Computed properties of Y3IrZn2 (P4/mmm)

This crystal was derived from Y3PtZn2 (P4/mmm) by replacing Pt by Ir.

r2SCAN: meta-GGA DFT (our DFT code), gave the structure
HSE06: hybrid DFT (our DFT code), relaxed for itself

Computing times, on virtual CPUs of a shared AMD EPYC server
Method | k-points | One run
r2SCAN (our DFT code) | 10×10×3 | 30 s on 1 CPU
r2SCAN+D3(BJ)-ATM (our DFT code) | 10×10×3 | 16 s on 1 CPU
HSE06 (our DFT code) | 8×8×3 | 49 s on 2 CPUs
One run is the wall time to compute the 6-atom cell from scratch, at fixed geometry with those k-points, plus any analysis of its bands, orbitals and charges, which differs between methods.

The plasma energy is the unscreened one, from the bands' slopes on the Fermi surface, which was sampled on a fine grid of its own, and not on the k-mesh. It is not the plasmon's energy, which is shifted by transitions between bands. Among metals that have been measured, Drude fits to optical data mostly come within 10% of such values for simple and noble metals. They are up to about 40% lower for transition metals and their compounds, and lower still for strongly correlated ones. The mean over directions is a root mean square. Spin-orbit coupling can matter with Ir: in tests on metals with 5d elements, it lowered the plasma energy by 5% typically and 17% at most. The product ρλ of resistivity and mean free path follows from the Fermi surface alone, which was sampled on a fine grid of its own, and not on the k-mesh. It assumes one mean free path λ for all electrons, and gives neither ρ nor λ by itself. The smaller it is, the less resistivity a thin film's or wire's surfaces add. As a guide to real films it is rough: among metals that have been measured, fits to resistivity against thickness match it for some, and are larger for most, at times tenfold. The mean over directions is a harmonic one, and can be far from the value in any one direction: here the values in the basal plane and along c differ by a factor of up to 1.8. Spin-orbit coupling can matter with Ir: in tests on W and Pt, it raised ρλ by 10 to 25%. HSE06 tends to make a metal's bands too wide and its moments too large, so a GGA is often nearer to measurement.

The crystal is tetragonal (P4/mmm). Its primitive cell in POSCAR format:
Y3IrZn2
1.0
3.516 0 0
0 3.516 0
0 0 10.5401
Zn Y Ir
2 3 1
Direct
0.5 0.5 0.168
0.5 0.5 0.832
0 0 0
0 0 0.3459
0 0 0.6541
0.5 0.5 0.5

Property | Method and value
Formation energy (eV/atom) | r2SCAN gives −0.583, HSE06 gives −0.587
Volume per atom (Å³) | r2SCAN gives 21.72, HSE06 gives 22.00
Drude plasma energy (mean over directions), in eV | r2SCAN gives 4.33
Resistivity times mean free path, ρλ (mean over directions), in 10⁻¹⁶ Ω m² | r2SCAN gives 14.9

It has no band gap in r2SCAN. It has none in HSE06 either.

At 0 K, PBEsol in our DFT code finds an imaginary vibration in a supercell of 192 atoms, which may only come from too few k-points, though BEEF-vdW in the program VASP finds no imaginary vibration at the zone centre.